Computed properties of La2Cd3Ga2 (C2/m)

This crystal was derived from La2Zn3Ga2 (C2/m) by replacing Zn by Cd.

Method
r2SCAN: meta-GGA DFT, gave the structure
HSE06: hybrid DFT, relaxed for itself
PBEsol: plane-wave DFT, relaxed for itself
SevenNet-0: machine-learned potential, relaxed for itself

Computing times, on virtual CPUs of a shared Intel Xeon server
Method | k-points | One run
r2SCAN | 9×9×6 | 2.7 min on 2 CPUs
PBEsol | 9×9×6 | 1.9 min on 2 CPUs
r2SCAN+SOC | 9×9×6 | 7 min on 4 CPUs
HSE06 | 7×7×5 | 97 s on 8 CPUs
HSE12 | 7×7×5 | 2.1 min on 8 CPUs
SevenNet-0 | n/a | under 1 s on 1 CPU
One run is the wall time to compute the 7-atom cell from scratch, at fixed geometry with those k-points, plus any analysis of its bands, orbitals and charges, which differs between methods.

HSE06 tends to make a metal's bands too wide and its moments too large, so a GGA is often nearer to measurement. The density of states is a broadened average over interpolated bands, and can be 20% or more from the value at the Fermi level itself.

Structure
Monoclinic, C2/m (No. 12), with a = 11.119 Å, b = 4.648 Å, c = 7.131 Å, β = 110.5°
Cd 2a (0, 0, 0), 4i (0.1030, 0, 0.426)
Ga 4i (0.6529, 0, 0.241)
La 4i (0.3484, 0, 0.228)

Stability
At 0 K, SevenNet-0 finds no imaginary vibration in a supercell of 56 atoms.

Properties
Property | r2SCAN | HSE06 | PBEsol | SevenNet-0
Formation energy (eV/atom) | −0.476 | −0.486 | −0.433 | −0.456
Volume per atom (Å³) | 24.65 | 24.89 | 23.69 | 24.98
Bulk modulus (GPa) | 61 | n/a | 64 | 54
Density of states within 0.4 eV of E_F (states/eV per atom) | 0.57 | 0.49 | 0.64 | n/a
Shear modulus (GPa) | 29 | n/a | 29 | 13
Debye temperature from elasticity (K) | 227 | n/a | 227 | 155

It has no band gap in r2SCAN, and the states at the Fermi level are mainly La d and Ga p. It has none in HSE06 or HSE12 either.